Crystal record: Sn2LaTaO6 (Pmm2)

Sn2LaTaO6 was modelled from Pb2BiTaO6 (Pmm2; itself made from PbTiO3 by substitution) by replacing Bi by La, then replacing Pb by Sn.

Method
We optimised the atoms and lattice with plane-wave PBEsol in our DFT code, keeping the symmetry. We then ran the hybrid HSE06 (our DFT code) on the result. For comparison we relaxed it with the machine-learned potential SevenNet-0.

Computing times, on virtual CPUs of a shared Intel Xeon (Granite Rapids) server
Method | k-points | One run
PBEsol (our DFT code) | 7×3×5 | 35 s on 1 CPU
LAK (VASP) | 7×3×5 | not given
HSE06 (our DFT code) | 4×2×3 | 5.2 min on 1 CPU
SevenNet-0 | n/a | under 1 s on 1 CPU
One run is the wall time to compute the 10-atom cell from scratch, at fixed geometry with those k-points, plus any analysis of its bands, orbitals and charges, which differs between methods.

A machine-learned potential finds that this structure, once disturbed, distorts and gains at least 70 meV per atom. The HSE06 k-mesh misses a band edge, which was reached by a step of 0.32 eV along the PBEsol bands.

Structure
data_Sn2LaTaO6
_symmetry_space_group_name_H-M 'Pmm2'
_symmetry_Int_Tables_number 25
_cell_length_a 3.888
_cell_length_b 7.944
_cell_length_c 5.374
_cell_angle_alpha 90
_cell_angle_beta 90
_cell_angle_gamma 90
loop_
_atom_site_label
_atom_site_fract_x
_atom_site_fract_y
_atom_site_fract_z
O1 0.5 0.2336 0.5581
O2 0 0 0.5274
O3 0.5 0 0.1053
O4 0 0.5 0.5564
O5 0.5 0.5 0.9262
Ta1 0.5 0 0.4351
Sn1 0 0.2856 0.8085
La1 0.5 0.5 0.336

Properties
Property | Method and value
Band gap (eV) | PBEsol gives 0.99, HSE06 gives 1.88
Formation energy (eV/atom) | PBEsol gives −2.253, SevenNet-0 gives −2.275
Volume per atom (Å³) | PBEsol gives 16.60, SevenNet-0 gives 17.56
Harmonic-mean electron mass (m_e) | PBEsol gives 0.379
Harmonic-mean hole mass (m_e) | PBEsol gives 0.67

In PBEsol the gap is indirect; the valence edge is mainly O p and Sn s.

Stability
At 0 K, PBEsol finds it unstable, with imaginary vibration at the zone centre (down to 165i cm⁻¹).